Relaxed structures: Al2GeTe

Films of Al2GeTe with (110) faces were cut to different thicknesses. Each has the bulk's composition, and bare surfaces. Indices refer to the conventional cell of the ordered crystal (I-42d). The in-plane lattice was held at the bulk's, and all atoms relaxed.

Al2GeTe (I-42d), relaxed in HSE06:
{"group": "I-42d", "cell": {"a": 5.984, "c": 11.977}, "sites": [["Al", "8d", 0.2083, 0.75, 0.125], ["Ge", "4a", 0, 0, 0], ["Te", "4b", 0, 0, 0.5]]}

The (110) surface of Al2GeTe (I-42d), 6.3 Å film, relaxed in HSE06:
12
Lattice="7.3324 0 0 -2.4494 6.9112 0 0 0 17.5725" pbc="T T F"
Ge 2.303 3.425 6.157
Te 0.111 0.019 6.71
Al 4.384 4.349 7.037
Al 2.584 1.185 7.19
Al 1.535 4.281 8.42
Te -1.08 3.353 8.786
Ge 1.449 6.747 8.786
Al 6.252 0.578 9.153
Al 2.188 0.624 10.383
Al 4.69 4.782 10.535
Te 2.461 3.344 10.862
Ge -0.017 0.141 11.416

The (110) surface of Al2GeTe (I-42d), 6.3 Å film, relaxed in PBEsol:
12
Lattice="7.3107 0 0 -2.4421 6.8908 0 0 0 17.5725" pbc="T T F"
Ge 2.327 3.452 6.214
Te 0.125 0.056 6.628
Al 4.349 4.419 7.215
Al 2.523 1.218 7.277
Al 1.604 4.204 8.504
Te -1.036 3.315 8.786
Ge 1.47 6.709 8.786
Al 6.318 0.53 9.068
Al 2.129 0.66 10.295
Al 4.591 4.761 10.357
Te 2.423 3.309 10.944
Ge 7.269 0.099 11.358

The (110) surface of Al2GeTe (I-42d), 6.3 Å film, relaxed in r2SCAN:
12
Lattice="7.326 0.0035 0 -2.4439 6.9063 0 0 0 17.5725" pbc="T T F"
Ge 2.301 3.414 6.198
Te 0.1 0.011 6.667
Al 4.379 4.344 7.028
Al 2.568 1.163 7.185
Al 1.542 4.285 8.442
Te -1.076 3.35 8.786
Ge 1.445 6.748 8.786
Al 6.243 0.573 9.131
Al 2.203 0.646 10.388
Al 4.692 4.786 10.544
Te 2.464 3.357 10.906
Ge -0.008 0.145 11.375

The (110) surface of Al2GeTe (I-42d), 10.5 Å film, relaxed in HSE06:
20
Lattice="7.3324 0 0 -2.4494 6.9112 0 0 0 21.7911" pbc="T T F"
Ge 2.243 3.464 6.257
Te 0.058 0.007 6.583
Al 4.326 4.382 7.124
Al 2.433 1.214 7.27
Al 1.453 4.37 8.455
Te -1.12 3.381 8.752
Ge 1.351 6.817 8.804
Al 6.146 0.643 8.912
Al 2.445 0.652 10.739
Te 2.502 3.413 10.896
Ge -2.36 6.848 10.896
Al 5.085 4.389 11.053
Al 6.33 0.903 12.879
Ge -1.091 3.361 12.987
Te 1.322 6.838 13.04
Al 1.249 4.082 13.336
Al 4.551 4.212 14.521
Al 2.197 1.369 14.667
Te 4.896 6.855 15.208
Ge 2.367 3.639 15.534

The (110) surface of Al2GeTe (I-42d), 10.5 Å film, relaxed in PBEsol:
20
Lattice="7.3107 0 0 -2.4421 6.8908 0 0 0 21.7911" pbc="T T F"
Ge 2.213 3.454 6.268
Te 0.062 0.01 6.587
Al 4.281 4.377 7.165
Al 2.418 1.223 7.317
Al 1.449 4.344 8.472
Te -1.117 3.36 8.752
Ge 1.357 6.785 8.814
Al 6.139 0.63 8.917
Al 2.447 0.645 10.742
Te 2.496 3.402 10.896
Ge -2.344 6.821 10.896
Al 5.078 4.369 11.049
Al 6.326 0.894 12.874
Ge -1.073 3.345 12.977
Te 1.329 6.822 13.039
Al 1.258 4.074 13.32
Al 4.523 4.203 14.474
Al 2.173 1.394 14.626
Te 4.88 6.829 15.204
Ge 2.352 3.652 15.523

The (110) surface of Al2GeTe (I-42d), 10.5 Å film, relaxed in r2SCAN:
20
Lattice="7.326 0.0035 0 -2.4439 6.9063 0 0 0 21.7911" pbc="T T F"
Ge 2.246 3.454 6.271
Te 0.048 0.005 6.573
Al 4.322 4.375 7.11
Al 2.431 1.204 7.262
Al 1.46 4.375 8.449
Te -1.117 3.382 8.752
Ge 1.351 6.815 8.799
Al 6.136 0.643 8.918
Al 2.437 0.648 10.728
Te 2.502 3.412 10.896
Ge -2.356 6.845 10.896
Al 5.086 4.396 11.063
Al 6.326 0.912 12.873
Ge -1.091 3.36 12.992
Te 1.321 6.833 13.039
Al 1.246 4.072 13.342
Al 4.559 4.216 14.529
Al 2.202 1.375 14.681
Te 4.893 6.863 15.218
Ge 2.377 3.639 15.52

The (110) surface of Al2GeTe (I-42d), 14.8 Å film, relaxed in HSE06:
28
Lattice="7.3324 0 0 -2.4494 6.9112 0 0 0 26.0097" pbc="T T F"
Ge 2.226 3.477 6.234
Te 0.034 0.031 6.585
Al 4.298 4.405 7.123
Al 2.417 1.231 7.256
Al 1.413 4.39 8.418
Te -1.159 3.414 8.776
Ge 1.331 6.831 8.792
Al 6.119 0.672 8.911
Al 2.435 0.651 10.733
Te 2.48 3.406 10.842
Ge -2.374 6.885 10.89
Al 5.023 4.431 11.08
Al 6.294 0.963 12.847
Ge -1.166 3.414 13.005
Te 1.31 6.846 13.005
Al 1.187 4.112 13.162
Al 4.826 4.152 14.929
Ge 2.492 3.393 15.119
Te -2.39 6.892 15.168
Al 2.641 0.943 15.276
Al 1.403 4.375 17.099
Te -1.163 3.407 17.234
Ge 1.331 6.83 17.218
Al 6.109 0.657 17.592
Al 2.088 0.766 18.753
Al 4.608 4.844 18.887
Te 2.423 3.413 19.424
Ge 7.24 0.196 19.776

The (110) surface of Al2GeTe (I-42d), 14.8 Å film, relaxed in PBEsol:
28
Lattice="7.3107 0 0 -2.4421 6.8908 0 0 0 26.0097" pbc="T T F"
Ge 2.199 3.463 6.248
Te 0.038 0.039 6.599
Al 4.251 4.404 7.172
Al 2.407 1.237 7.305
Al 1.409 4.359 8.438
Te -1.16 3.399 8.793
Ge 1.338 6.794 8.805
Al 6.109 0.664 8.924
Al 2.437 0.64 10.735
Te 2.469 3.39 10.845
Ge -2.36 6.867 10.897
Al 5.005 4.42 11.085
Al 6.28 0.962 12.847
Ge -1.166 3.406 13.005
Te 1.314 6.819 13.005
Al 1.183 4.095 13.163
Al 4.809 4.143 14.925
Ge 2.484 3.376 15.112
Te -2.378 6.876 15.165
Al 2.645 0.935 15.274
Al 1.407 4.357 17.086
Te -1.157 3.403 17.216
Ge 1.346 6.805 17.205
Al 6.107 0.662 17.572
Al 2.072 0.763 18.705
Al 4.572 4.859 18.837
Te 2.41 3.397 19.411
Ge 7.215 0.215 19.762

The (110) surface of Al2GeTe (I-42d), 14.8 Å film, relaxed in r2SCAN:
28
Lattice="7.326 0.0035 0 -2.4439 6.9063 0 0 0 26.0097" pbc="T T F"
Ge 2.23 3.468 6.254
Te 0.025 0.031 6.571
Al 4.295 4.401 7.112
Al 2.413 1.221 7.25
Al 1.423 4.396 8.42
Te -1.154 3.415 8.775
Ge 1.33 6.831 8.79
Al 6.108 0.672 8.912
Al 2.426 0.649 10.726
Te 2.481 3.407 10.852
Ge -2.371 6.878 10.884
Al 5.028 4.436 11.089
Al 6.292 0.969 12.833
Ge -1.16 3.41 13.005
Te 1.31 6.844 13.005
Al 1.185 4.107 13.177
Al 4.822 4.144 14.921
Ge 2.492 3.396 15.126
Te -2.386 6.885 15.157
Al 2.639 0.951 15.283
Al 1.404 4.38 17.098
Te -1.163 3.402 17.234
Ge 1.328 6.829 17.22
Al 6.098 0.649 17.59
Al 2.096 0.773 18.759
Al 4.609 4.847 18.897
Te 2.42 3.421 19.439
Ge 7.243 0.198 19.756

The (110) surface of Al2GeTe (I-42d), 19.0 Å film, relaxed in HSE06:
36
Lattice="7.3324 0 0 -2.4494 6.9112 0 0 0 30.2282" pbc="T T F"
Ge 2.209 3.485 6.233
Te 0.018 0.037 6.57
Al 4.282 4.413 7.116
Al 2.396 1.239 7.257
Al 1.398 4.402 8.416
Te -1.172 3.42 8.765
Ge 1.312 6.842 8.796
Al 6.103 0.678 8.894
Al 2.418 0.664 10.74
Te 2.467 3.419 10.842
Ge -2.391 6.888 10.871
Al 5.014 4.435 11.071
Al 6.268 0.971 12.816
Ge -1.174 3.419 12.995
Te 1.281 6.868 13.024
Al 1.173 4.131 13.16
Al 4.83 4.141 14.928
Ge 2.49 3.421 15.114
Te -2.397 6.875 15.114
Al 2.594 0.975 15.3
Al 1.382 4.426 17.068
Te -1.163 3.409 17.204
Ge 1.268 6.875 17.234
Al 6.061 0.679 17.412
Al 2.377 0.704 19.157
Te 2.484 3.444 19.386
Ge -2.408 6.864 19.357
Al 5.065 4.411 19.488
Al 6.282 0.932 21.334
Ge -1.128 3.389 21.432
Te 1.268 6.874 21.463
Al 1.201 4.123 21.812
Al 4.516 4.239 22.971
Al 2.154 1.401 23.112
Te 4.854 6.882 23.658
Ge 2.336 3.665 23.995

The (110) surface of Al2GeTe (I-42d), 19.0 Å film, relaxed in PBEsol:
36
Lattice="7.3107 0 0 -2.4421 6.8908 0 0 0 30.2282" pbc="T T F"
Ge 2.181 3.472 6.256
Te 0.021 0.044 6.589
Al 4.237 4.41 7.17
Al 2.385 1.246 7.315
Al 1.395 4.374 8.445
Te -1.172 3.404 8.785
Ge 1.318 6.808 8.821
Al 6.092 0.67 8.912
Al 2.418 0.655 10.755
Te 2.457 3.405 10.854
Ge -2.377 6.867 10.882
Al 4.998 4.422 11.08
Al 6.254 0.967 12.82
Ge -1.171 3.407 12.998
Te 1.282 6.846 13.039
Al 1.167 4.117 13.167
Al 4.814 4.127 14.923
Ge 2.482 3.412 15.114
Te -2.389 6.853 15.114
Al 2.587 0.974 15.306
Al 1.378 4.416 17.061
Te -1.156 3.396 17.189
Ge 1.266 6.857 17.23
Al 6.046 0.673 17.408
Al 2.37 0.702 19.149
Ge -2.398 6.838 19.346
Te 2.48 3.437 19.374
Al 5.059 4.393 19.473
Al 6.272 0.925 21.316
Ge -1.108 3.375 21.407
Te 1.268 6.858 21.443
Al 1.212 4.115 21.783
Al 4.491 4.227 22.914
Al 2.128 1.424 23.058
Te 4.835 6.856 23.64
Ge 2.324 3.675 23.972

The (110) surface of Al2GeTe (I-42d), 19.0 Å film, relaxed in r2SCAN:
36
Lattice="7.326 0.0035 0 -2.4439 6.9063 0 0 0 30.2282" pbc="T T F"
Ge 2.211 3.475 6.252
Te 0.009 0.036 6.561
Al 4.279 4.407 7.104
Al 2.394 1.228 7.251
Al 1.407 4.407 8.417
Te -1.168 3.421 8.765
Ge 1.312 6.842 8.793
Al 6.092 0.679 8.901
Al 2.409 0.66 10.733
Te 2.467 3.419 10.849
Ge -2.387 6.882 10.871
Al 5.017 4.441 11.08
Al 6.266 0.979 12.81
Ge -1.171 3.417 12.996
Te 1.282 6.866 13.023
Al 1.17 4.124 13.169
Al 4.824 4.135 14.922
Ge 2.49 3.42 15.114
Te -2.393 6.87 15.114
Al 2.596 0.981 15.306
Al 1.386 4.429 17.059
Te -1.161 3.408 17.205
Ge 1.27 6.872 17.232
Al 6.052 0.676 17.419
Al 2.372 0.698 19.148
Te 2.484 3.442 19.379
Ge -2.402 6.861 19.357
Al 5.065 4.418 19.496
Al 6.278 0.941 21.327
Ge -1.128 3.388 21.435
Te 1.267 6.868 21.464
Al 1.198 4.111 21.812
Al 4.524 4.243 22.978
Al 2.158 1.404 23.125
Te 4.851 6.89 23.667
Ge 2.345 3.665 23.976
